Relaxed structures: Cd2SSe

In Cd2SSe, every Cd atom was replaced by Sn or Pb. Each began in the structure of Cd2SSe, and the atoms and the lattice relaxed within its symmetry.

Sn2SSe (P4/mmm), held on the lattice of Cd2SSe, relaxed in LDA (VASP):
{"group": "P4/mmm", "cell": {"a": 3.866, "c": 5.479}, "sites": [["S", "1b", 0, 0, 0.5], ["Se", "1c", 0.5, 0.5, 0], ["Sn", "1a", 0, 0, 0], ["Sn", "1d", 0.5, 0.5, 0.5]]}
